CsTl2TaO4 (Cm)

CsTl2TaO4 was built from KTl2TaO4 (Cm) by replacing K by Cs.

Method
HSE06: hybrid DFT (our DFT code), gave the structure
r2SCAN: meta-GGA DFT (our DFT code), relaxed for itself
SevenNet-l3i5: machine-learned potential, relaxed for itself

Computing times, on virtual CPUs of a shared AMD EPYC server
Method | k-points | One run
HSE06 (our DFT code) | 5×5×5 | 2 min on 2 CPUs
r2SCAN (our DFT code) | 5×5×5 | 82 s on 1 CPU
TPSS (VASP) | 5×5×5 | not given
TPSSh (VASP) | 3×3×3 | not given
SevenNet-l3i5 | n/a | under 1 s on 1 CPU
One run is the wall time to compute the 8-atom cell from scratch, at fixed geometry with those k-points, plus any analysis of its bands, orbitals and charges, which differs between methods.

A machine-learned potential finds that this structure, once disturbed, distorts and gains at least 10 meV per atom. Spin-orbit coupling is left out of the properties listed below, though the crystal holds Tl.

Properties
Property | HSE06 | r2SCAN | SevenNet-l3i5
Band gap (eV) | 4.24 | 3.58 | n/a
Formation energy (eV/atom) | −1.854 | −2.001 | −1.854
Volume per atom (Å³) | 24.41 | 23.22 | 25.03
Harmonic-mean electron mass (m_e) | n/a | 0.868 | n/a
Harmonic-mean hole mass (m_e) | n/a | 1.44 | n/a
Highest TO phonon at Γ (cm⁻¹) | 863 | 857 | 811

In HSE06 the gap is indirect.

Stability
At 0 K, HSE06 finds a vibration that is very soft or unstable.

Structure
{"space_group": "Cm (No. 8)", "abc_angstrom": [10.864, 6.571, 6.377], "angles": [90, 120.93, 90], "sites": [["O", "2a", 0.6997, 0, 0.9574], ["O", "2a", 0.967, 0, 0.4572], ["O", "4b", 0.2022, 0.277, 0.381], ["Cs", "2a", 0.9961, 0, 0.9819], ["Ta", "2a", 0.7687, 0, 0.2892], ["Tl", "2a", 0.2317, 0, 0.6688], ["Tl", "2a", 0.5317, 0, 0.5132]]}

Cs has 5 O at 2.99 to 3.20 Å; Ta has 4 O at 1.85 to 1.86 Å; Tl has 3 O at 2.46 to 2.81 Å.